Relaxed structures: Sc2Hf2Co3

Films of Sc2Hf2Co3 were cut with (0001) or (10-11) faces. Each has the bulk's composition, and bare surfaces. Indices refer to the conventional cell of the ordered crystal (R-3m). The in-plane lattice was held at the bulk's, and all atoms relaxed.

Sc2Hf2Co3 (R-3m), relaxed in PBEsol:
{"group": "R-3m", "cell": {"a": 4.366, "c": 20.946}, "sites": [["Co", "3a", 0, 0, 0], ["Co", "6c", 0, 0, 0.2494], ["Hf", "6c", 0, 0, 0.1256], ["Sc", "6c", 0, 0, 0.3767]]}

Sc2Hf2Co3 (R-3m), relaxed in r2SCAN+rVV10:
{"group": "R-3m", "cell": {"a": 4.383, "c": 21.03}, "sites": [["Co", "3a", 0, 0, 0], ["Co", "6c", 0, 0, 0.2495], ["Hf", "6c", 0, 0, 0.1259], ["Sc", "6c", 0, 0, 0.3769]]}

The (0001) surface of Sc2Hf2Co3 (R-3m), 14.0 Å film, relaxed in r2SCAN:
14
Lattice="4.398 0 0 -2.199 3.8088 0 0 0 25.2426" pbc="T T F"
Hf 2.199 1.27 6.546
Co 0 0 7.416
Sc 0 2.539 8.188
Co 2.199 1.27 9.042
Sc 0 0 10.011
Co 0 2.539 10.897
Hf 2.199 1.27 11.765
Hf 0 2.539 13.478
Co 2.199 1.27 14.346
Sc 0 0 15.232
Co 0 2.539 16.201
Sc 2.199 1.27 17.055
Co 0 0 17.827
Hf 0 2.539 18.696

The (0001) surface of Sc2Hf2Co3 (R-3m), 14.0 Å film, relaxed in PBEsol:
14
Lattice="4.3665 0 0 -2.1832 3.7815 0 0 0 25.2426" pbc="T T F"
Hf 2.183 1.26 6.582
Co 0 0 7.449
Sc 0 2.521 8.223
Co 2.183 1.26 9.056
Sc 0 0 10.022
Co 0 2.521 10.911
Hf 2.183 1.26 11.765
Hf 0 2.521 13.477
Co 2.183 1.26 14.331
Sc 0 0 15.221
Co 0 2.521 16.186
Sc 2.183 1.26 17.02
Co 0 0 17.794
Hf 0 2.521 18.66

The (0001) surface of Sc2Hf2Co3 (R-3m), 14.0 Å film, relaxed in r2SCAN+rVV10:
14
Lattice="4.383 0 0 -2.1915 3.7958 0 0 0 25.2426" pbc="T T F"
Hf 2.191 1.265 6.556
Co 0 0 7.43
Sc 0 2.531 8.2
Co 2.191 1.265 9.054
Sc 0 0 10.022
Co 0 2.531 10.899
Hf 2.191 1.265 11.768
Hf 0 2.531 13.474
Co 2.191 1.265 14.343
Sc 0 0 15.22
Co 0 2.531 16.188
Sc 2.191 1.265 17.042
Co 0 0 17.813
Hf 0 2.531 18.687

The (10-11) surface of Sc2Hf2Co3 (R-3m), 11.2 Å film, relaxed in r2SCAN:
21
Lattice="4.398 0 0 -2.199 7.149 0 0 0 23.246" pbc="T T F"
Sc 0 1.083 6.511
Co 2.199 5.804 7.201
Hf 2.199 3.28 7.504
Co 2.199 0.776 7.895
Hf 0 5.298 8.223
Co 0 2.604 8.721
Sc 2.199 7.074 9.341
Sc 2.199 1.987 10.222
Co 0 6.522 10.738
Hf 0 3.982 11.05
Co 0 1.354 11.623
Hf 2.199 5.875 12.196
Co 2.199 3.334 12.508
Sc 2.199 0.721 13.024
Sc 0 2.783 13.905
Co 0 0.104 14.525
Hf 2.199 4.558 15.023
Co 2.199 1.932 15.351
Hf 0 6.577 15.742
Co 0 4.053 16.045
Sc 0 1.625 16.735

The (10-11) surface of Sc2Hf2Co3 (R-3m), 11.2 Å film, relaxed in PBEsol:
21
Lattice="4.3665 0 0 -2.1832 7.0948 0 0 0 23.246" pbc="T T F"
Sc 0 1.048 6.533
Co 2.183 5.769 7.241
Hf 2.183 3.245 7.506
Co 2.183 0.769 7.925
Hf 0 5.25 8.259
Co 0 2.591 8.731
Sc 2.183 7.028 9.359
Sc 2.183 1.976 10.223
Co 0 6.472 10.747
Hf 0 3.944 11.058
Co 0 1.344 11.623
Hf 2.183 5.838 12.188
Co 2.183 3.31 12.499
Sc 2.183 0.711 13.023
Sc 0 2.754 13.887
Co 0 0.097 14.515
Hf 2.183 4.532 14.987
Co 2.183 1.918 15.321
Hf 0 6.537 15.74
Co 0 4.013 16.005
Sc 0 1.639 16.713

The (10-11) surface of Sc2Hf2Co3 (R-3m), 11.2 Å film, relaxed in r2SCAN+rVV10:
21
Lattice="4.383 0 0 -2.1915 7.1228 0 0 0 23.246" pbc="T T F"
Sc 0 1.077 6.514
Co 2.191 5.783 7.209
Hf 2.191 3.267 7.514
Co 2.191 0.769 7.907
Hf 0 5.275 8.237
Co 0 2.591 8.732
Sc 2.191 7.048 9.347
Sc 2.191 1.984 10.226
Co 0 6.501 10.74
Hf 0 3.968 11.054
Co 0 1.349 11.623
Hf 2.191 5.853 12.192
Co 2.191 3.32 12.506
Sc 2.191 0.714 13.02
Sc 0 2.772 13.899
Co 0 0.107 14.514
Hf 2.191 4.545 15.009
Co 2.191 1.929 15.339
Hf 0 6.554 15.733
Co 0 4.038 16.037
Sc 0 1.621 16.732
